Relaxed structures: ScZr2Al

In ScZr2Al, every Al atom was replaced by Mg, Si or Zn. Each began in the structure of ScZr2Al, and the atoms and the lattice relaxed within its symmetry.

ScZr2Al (I-4m2), relaxed in PBEsol (our DFT code):
{"group": "I-4m2", "cell": {"a": 4.266, "c": 8.954}, "sites": [["Al", "2c", 0, 0.5, 0.25], ["Sc", "2a", 0, 0, 0], ["Zr", "2b", 0, 0, 0.5], ["Zr", "2d", 0, 0.5, 0.75]]}

ScZr2Al (I-4m2), relaxed in optPBE-vdW (VASP):
{"group": "I-4m2", "cell": {"a": 4.319, "c": 9.097}, "sites": [["Al", "2c", 0, 0.5, 0.25], ["Sc", "2a", 0, 0, 0], ["Zr", "2b", 0, 0, 0.5], ["Zr", "2d", 0, 0.5, 0.75]]}

ScZr2Al (I-4m2), relaxed in LDA (GPAW):
{"group": "I-4m2", "cell": {"a": 4.219, "c": 8.839}, "sites": [["Al", "2c", 0, 0.5, 0.25], ["Sc", "2a", 0, 0, 0], ["Zr", "2b", 0, 0, 0.5], ["Zr", "2d", 0, 0.5, 0.75]]}

ScZr2Al (I-4m2), relaxed in HSE06 (our DFT code):
{"group": "I-4m2", "cell": {"a": 4.3, "c": 9.178}, "sites": [["Al", "2c", 0, 0.5, 0.25], ["Sc", "2a", 0, 0, 0], ["Zr", "2b", 0, 0, 0.5], ["Zr", "2d", 0, 0.5, 0.75]]}

ScZr2Mg (I-4m2), relaxed in PBEsol (our DFT code):
{"group": "I-4m2", "cell": {"a": 4.426, "c": 8.923}, "sites": [["Mg", "2c", 0, 0.5, 0.25], ["Sc", "2a", 0, 0, 0], ["Zr", "2b", 0, 0, 0.5], ["Zr", "2d", 0, 0.5, 0.75]]}

ScZr2Mg (I-4m2), relaxed in optPBE-vdW (VASP):
{"group": "I-4m2", "cell": {"a": 4.482, "c": 9.043}, "sites": [["Mg", "2c", 0, 0.5, 0.25], ["Sc", "2a", 0, 0, 0], ["Zr", "2b", 0, 0, 0.5], ["Zr", "2d", 0, 0.5, 0.75]]}

ScZr2Mg (I-4m2), relaxed in LDA (GPAW):
{"group": "I-4m2", "cell": {"a": 4.362, "c": 8.823}, "sites": [["Mg", "2c", 0, 0.5, 0.25], ["Sc", "2a", 0, 0, 0], ["Zr", "2b", 0, 0, 0.5], ["Zr", "2d", 0, 0.5, 0.75]]}

ScZr2Mg (I-4m2), relaxed in HSE06 (our DFT code):
{"group": "I-4m2", "cell": {"a": 4.489, "c": 9.065}, "sites": [["Mg", "2c", 0, 0.5, 0.25], ["Sc", "2a", 0, 0, 0], ["Zr", "2b", 0, 0, 0.5], ["Zr", "2d", 0, 0.5, 0.75]]}

ScZr2Si (I-4m2), relaxed in PBEsol (our DFT code):
{"group": "I-4m2", "cell": {"a": 4.119, "c": 9.08}, "sites": [["Sc", "2a", 0, 0, 0], ["Si", "2c", 0, 0.5, 0.25], ["Zr", "2b", 0, 0, 0.5], ["Zr", "2d", 0, 0.5, 0.75]]}

ScZr2Si (I-4m2), relaxed in LDA (GPAW):
{"group": "I-4m2", "cell": {"a": 4.084, "c": 8.94}, "sites": [["Sc", "2a", 0, 0, 0], ["Si", "2c", 0, 0.5, 0.25], ["Zr", "2b", 0, 0, 0.5], ["Zr", "2d", 0, 0.5, 0.75]]}

ScZr2Si (I-4m2), relaxed in HSE06 (our DFT code):
{"group": "I-4m2", "cell": {"a": 4.146, "c": 9.34}, "sites": [["Sc", "2a", 0, 0, 0], ["Si", "2c", 0, 0.5, 0.25], ["Zr", "2b", 0, 0, 0.5], ["Zr", "2d", 0, 0.5, 0.75]]}

ScZr2Zn (I-4m2), relaxed in PBEsol (our DFT code):
{"group": "I-4m2", "cell": {"a": 4.238, "c": 8.814}, "sites": [["Sc", "2a", 0, 0, 0], ["Zn", "2c", 0, 0.5, 0.25], ["Zr", "2b", 0, 0, 0.5], ["Zr", "2d", 0, 0.5, 0.75]]}

ScZr2Zn (I-4m2), relaxed in LDA (GPAW):
{"group": "I-4m2", "cell": {"a": 4.179, "c": 8.704}, "sites": [["Sc", "2a", 0, 0, 0], ["Zn", "2c", 0, 0.5, 0.25], ["Zr", "2b", 0, 0, 0.5], ["Zr", "2d", 0, 0.5, 0.75]]}

ScZr2Zn (I-4m2), relaxed in HSE06 (our DFT code):
{"group": "I-4m2", "cell": {"a": 4.303, "c": 9.012}, "sites": [["Sc", "2a", 0, 0, 0], ["Zn", "2c", 0, 0.5, 0.25], ["Zr", "2b", 0, 0, 0.5], ["Zr", "2d", 0, 0.5, 0.75]]}

ScZr2Si (I-4m2), held on the lattice of ScZr2Al, relaxed in r2SCAN (our DFT code):
{"group": "I-4m2", "cell": {"a": 4.308, "c": 9.103}, "sites": [["Sc", "2a", 0, 0, 0], ["Si", "2c", 0, 0.5, 0.25], ["Zr", "2b", 0, 0, 0.5], ["Zr", "2d", 0, 0.5, 0.75]]}

ScZr2Si (I-4m2), held on the lattice of ScZr2Al, relaxed in PBEsol (our DFT code):
{"group": "I-4m2", "cell": {"a": 4.266, "c": 8.954}, "sites": [["Sc", "2a", 0, 0, 0], ["Si", "2c", 0, 0.5, 0.25], ["Zr", "2b", 0, 0, 0.5], ["Zr", "2d", 0, 0.5, 0.75]]}

ScZr2Si (I-4m2), held on the lattice of ScZr2Al, relaxed in LDA (GPAW):
{"group": "I-4m2", "cell": {"a": 4.219, "c": 8.839}, "sites": [["Sc", "2a", 0, 0, 0], ["Si", "2c", 0, 0.5, 0.25], ["Zr", "2b", 0, 0, 0.5], ["Zr", "2d", 0, 0.5, 0.75]]}

ScZr2Si (I-4m2), held on the lattice of ScZr2Al, relaxed in HSE06 (our DFT code):
{"group": "I-4m2", "cell": {"a": 4.3, "c": 9.178}, "sites": [["Sc", "2a", 0, 0, 0], ["Si", "2c", 0, 0.5, 0.25], ["Zr", "2b", 0, 0, 0.5], ["Zr", "2d", 0, 0.5, 0.75]]}
